Computed properties of MoW2C3 (R32)

This crystal was built from WC (P-6m2) by replacing 33.3% of the W by Mo in an ordered pattern.

We optimised the atoms and lattice with plane-wave PBE in GPAW, keeping the symmetry. For comparison we relaxed it with the machine-learned potential PET-MAD-S 1.6.

Computing times, on virtual CPUs of a shared server
Method | k-points | One run
PBE (GPAW) | 10×10×10 | 93 s on 2 CPUs
r2SCAN (VASP) | 10×10×10 | not given
PET-MAD-S 1.6 | n/a | under 1 s on 1 CPU
One run is the wall time to compute the 6-atom cell from scratch, at fixed geometry with those k-points, plus any analysis of its bands, orbitals and charges, which differs between methods.

The formation energy's elemental references include diamond-cubic C. The plasma energy is the unscreened one, from the bands' slopes on the Fermi surface, which was sampled on a fine grid of its own, and not on the k-mesh. It is not the plasmon's energy, which is shifted by transitions between bands. Among metals that have been measured, Drude fits to optical data mostly come within 10% of such values for simple and noble metals. They are up to about 40% lower for transition metals and their compounds, and lower still for strongly correlated ones. The mean over directions is a root mean square. Spin-orbit coupling can matter with W: in tests on metals with 5d elements, it lowered the plasma energy by 5% typically and 17% at most. The product ρλ of resistivity and mean free path follows from the Fermi surface alone, which was sampled on a fine grid of its own, and not on the k-mesh. It assumes one mean free path λ for all electrons, and gives neither ρ nor λ by itself. The smaller it is, the less resistivity a thin film's or wire's surfaces add. As a guide to real films it is rough: among metals that have been measured, fits to resistivity against thickness match it for some, and are larger for most, at times tenfold. The mean over directions is a harmonic one, and can be far from the value in any one direction: here the values in the basal plane and along c differ by a factor of up to 1.6. Spin-orbit coupling can matter with W: in tests on W and Pt, it raised ρλ by 10 to 25%.

The crystal is trigonal, R32 (No. 155, hexagonal axes), with a = 5.054 Å, c = 8.517 Å. Its sites are C 9e (0, 0.6681, 1/2); Mo 3a (0, 0, 0); W 6c (0, 0, 0.333).

Property | PBE | PET-MAD-S 1.6
Formation energy (eV/atom) | −0.212 | −0.207
Volume per atom (Å³) | 10.47 | 10.48
Drude plasma energy (mean over directions), in eV | 3.13 | n/a
Resistivity times mean free path, ρλ (mean over directions), in 10⁻¹⁶ Ω m² | 26.0 | n/a

It has no band gap in PBE, and the states at the Fermi level are mainly W d and Mo d.

At 0 K, PET-MAD-S 1.6 finds no imaginary vibration in a supercell of 48 atoms.